GaAlBAs3 (Pm)

This crystal was built from InAlBAs3 (P3m1; itself made from AlAs by substitution) by rearranging the B and Al atoms into a pattern of space group Pm, then replacing In by Ga.

The geometry is from HSE06 (VASP, 520 eV cutoff) under symmetry constraints. Values from r2SCAN (VASP) and the machine-learned potential PET-OMat-S follow a separate relaxation.

Computing times, on virtual CPUs of a shared Intel Xeon server
Method | k-points | One run
HSE06 (VASP) | 3×4×2 | 7 min on 16 CPUs
r2SCAN (VASP) | 5×8×3 | 4.4 min on 2 CPUs
TPSS (VASP) | 5×8×3 | 6.8 min on 2 CPUs
TM (VASP) | 5×8×3 | 4.5 min on 2 CPUs
PET-OMat-S | n/a | under 1 s on 1 CPU
One run is the wall time to compute the 12-atom cell from scratch, at fixed geometry with those k-points, plus any analysis of its bands, orbitals and charges, which differs between methods. Semilocal runs correct the energies, forces and stresses of HSE06 (VASP) for a coarse k-mesh, and a single run's time leaves them out.

The HSE06 k-mesh is coarse, which can put its gap about 0.05 eV off.

Property | HSE06 | r2SCAN | PET-OMat-S
Band gap (eV) | 1.23 | 0.80 | n/a
Formation energy (eV/atom) | −0.255 | −0.248 | −0.137
Volume per atom (Å³) | 19.46 | 19.54 | 20.08
Bulk modulus (GPa) | n/a | n/a | 77
Harmonic-mean electron mass (m_e) | n/a | 0.298 | n/a

In HSE06 the gap is indirect; the valence edge is mainly As p. PBEsol in the program VASP disagrees on the band gap, giving 0.43 eV. PBEsol+D3(BJ) in the program GPAW disagrees on the band gap, giving 0.47 eV.

At 0 K, PET-OMat-S finds no imaginary vibration in a supercell of 48 atoms.

The crystal is monoclinic, Pm (No. 6), with a = 6.660 Å, b = 3.775 Å, c = 9.289 Å, β = 90.3°. Its sites are B 1a (0.985, 0, 0.014), 1b (0.837, 1/2, 0.319); Al 1b (0.501, 1/2, 0.999), 1a (0.332, 0, 0.335); As 1a (0.699, 0, 0.916), 1b (0.131, 1/2, 0.945), 1b (0.841, 1/2, 0.545), 1a (0.332, 0, 0.596), 1a (0.976, 0, 0.241), 1b (0.532, 1/2, 0.257); Ga 1a (0.682, 0, 0.653), 1b (0.151, 1/2, 0.681).